Relaxed structures: Hf3Co2Au3

In Hf3Co2Au3, one Au atom in 9 was replaced by Li or Pt. All runs used one cell of 24 atoms, in which the atoms and the lattice relaxed.

Li substituting for Au in Hf3Co2Au3 (P-62m), 1 in 9, relaxed in r2SCAN:
24
Lattice="-3.4813 6.0297 3.1625 -3.5219 -6.0528 3.1619 7.0028 0.0236 3.1619" pbc="T T T"
Au -0.849 -1.383 1.567
Au 1.622 0.044 1.567
Li -0.732 1.268 1.584
Hf 1.451 -2.514 3.145
Hf -2.012 -3.474 3.158
Hf -2.987 -0.031 3.157
Hf 4.014 0.005 3.158
Hf 1.521 2.571 3.157
Hf -2.022 3.503 3.159
Co 0.003 -4.024 4.735
Co 3.484 -2.015 4.735
Au -0.825 -1.393 4.736
Au 1.618 0.018 4.736
Au -0.813 1.408 4.702
Co -3.476 1.988 4.743
Co 0.016 4.005 4.743
Co -3.529 -2.065 4.753
Co 3.553 2.024 4.753
Hf 1.452 -2.515 6.344
Hf -2.956 -0.022 6.337
Hf 1.497 2.549 6.337
Au -0.828 -1.391 7.923
Au 1.619 0.021 7.923
Au -0.825 1.429 7.942

Li substituting for Au in Hf3Co2Au3 (P-62m), 1 in 9, relaxed in PBEsol:
24
Lattice="-3.4516 5.9784 3.1601 -3.4892 -5.9999 3.1598 6.9407 0.0218 3.1598" pbc="T T T"
Au -0.841 -1.375 1.565
Au 1.611 0.04 1.565
Li -0.73 1.264 1.587
Hf 1.435 -2.485 3.143
Hf -1.998 -3.449 3.155
Hf -2.955 -0.033 3.158
Hf 3.986 0.006 3.155
Hf 1.506 2.543 3.158
Hf -2.009 3.48 3.158
Co 0.003 -3.99 4.729
Co 3.454 -1.998 4.729
Au -0.818 -1.384 4.733
Au 1.608 0.016 4.733
Au -0.808 1.399 4.705
Co -3.445 1.969 4.74
Co 0.018 3.968 4.74
Co -3.497 -2.046 4.751
Co 3.52 2.006 4.751
Hf 1.438 -2.491 6.337
Hf -2.925 -0.021 6.33
Hf 1.481 2.523 6.33
Au -0.821 -1.381 7.917
Au 1.606 0.021 7.917
Au -0.82 1.42 7.93

Pt substituting for Au in Hf3Co2Au3 (P-62m), 1 in 9, relaxed in r2SCAN:
24
Lattice="-3.4829 6.0325 3.1838 -3.4703 -6.0246 3.1826 6.9526 -0.0069 3.1826" pbc="T T T"
Au -0.803 -1.384 1.593
Au 1.6 0.004 1.593
Pt -0.822 1.425 1.591
Hf -2.05 -3.5 3.193
Hf 1.465 -2.537 3.185
Hf -2.883 0.04 3.168
Hf 4.056 0.025 3.193
Hf 1.407 2.516 3.168
Hf -1.988 3.443 3.168
Co -0.008 -4.016 4.77
Co -3.461 -1.98 4.764
Co 3.482 -2.001 4.77
Au -0.805 -1.415 4.786
Au 1.628 -0.01 4.786
Au -0.809 1.401 4.794
Co -3.49 2.029 4.789
Co 3.445 2.007 4.764
Co -0.012 4.037 4.789
Hf 1.497 -2.593 6.38
Hf -2.936 0.008 6.37
Hf 1.461 2.546 6.37
Au -0.805 -1.417 7.942
Au 1.63 -0.011 7.942
Au -0.805 1.395 7.943

Pt substituting for Au in Hf3Co2Au3 (P-62m), 1 in 9, relaxed in PBEsol:
24
Lattice="-3.4537 5.9821 3.1778 -3.4411 -5.9743 3.177 6.8944 -0.0071 3.177" pbc="T T T"
Au -0.798 -1.376 1.591
Au 1.591 0.003 1.591
Pt -0.816 1.413 1.587
Hf -2.034 -3.477 3.188
Hf 1.45 -2.511 3.179
Hf -2.855 0.038 3.163
Hf 4.028 0.023 3.188
Hf 1.394 2.491 3.163
Hf -1.976 3.423 3.163
Co -0.006 -3.982 4.763
Co -3.434 -1.965 4.755
Co 3.452 -1.986 4.763
Au -0.8 -1.404 4.777
Au 1.616 -0.009 4.777
Au -0.803 1.391 4.784
Co -3.46 2.012 4.78
Co 3.419 1.991 4.755
Co -0.012 4.002 4.78
Hf 1.479 -2.562 6.368
Hf -2.905 0.006 6.359
Hf 1.447 2.519 6.359
Au -0.8 -1.407 7.928
Au 1.618 -0.011 7.928
Au -0.8 1.386 7.93
